Crystal record: Nb2Sn2S6TeSe (P3m1)

Nb2Sn2S6TeSe was derived from NbSnS3Se (P3m1; itself made from SnS2 by substitution) by replacing 50% of the Se by Te in an ordered pattern. Its cell repeats the parent's along one axis only, so it is a superlattice, whose gap and energy can be far from those of a well-mixed alloy.

We optimised the atoms and lattice with plane-wave PBE+D3(BJ), keeping the symmetry.

Computing times, on virtual CPUs of a shared Intel Xeon (Granite Rapids) server
Method | k-points | One run
PBE+D3(BJ) | 10×10×2 | 2.4 min on 1 CPU
r2SCAN | 10×10×2 | 1.7 min on 1 CPU
One run is the wall time to compute the 12-atom cell from scratch, at fixed geometry with those k-points, plus any analysis of its bands, orbitals and charges, which differs between methods.

The density of states is a broadened average over interpolated bands, and can be 20% or more from the value at the Fermi level itself. The formation energy's elemental references include the S8 molecule.

data_Nb2Sn2S6TeSe
_symmetry_space_group_name_H-M 'P3m1'
_symmetry_Int_Tables_number 156
_cell_length_a 3.556
_cell_length_b 3.556
_cell_length_c 24.042
_cell_angle_alpha 90
_cell_angle_beta 90
_cell_angle_gamma 120
loop_
_atom_site_label
_atom_site_fract_x
_atom_site_fract_y
_atom_site_fract_z
S1 0.6667 0.3333 0.1238
S2 0.6667 0.3333 0.6336
S3 0.3333 0.6667 0.9975
S4 0.3333 0.6667 0.5073
S5 0.3333 0.6667 0.2407
S6 0.3333 0.6667 0.7503
Te1 0 0 0.3787
Se1 0 0 0.8782
Nb1 0.6667 0.3333 0.2984
Nb2 0.6667 0.3333 0.8098
Sn1 0 0 0.0608
Sn2 0 0 0.5709

Property | PBE+D3(BJ)
Formation energy (eV/atom) | −0.678
Volume per atom (Å³) | 21.94
Density of states within 0.4 eV of E_F (states/eV per atom) | 0.35

It has no band gap in PBE+D3(BJ), and the states at the Fermi level are mainly Nb d.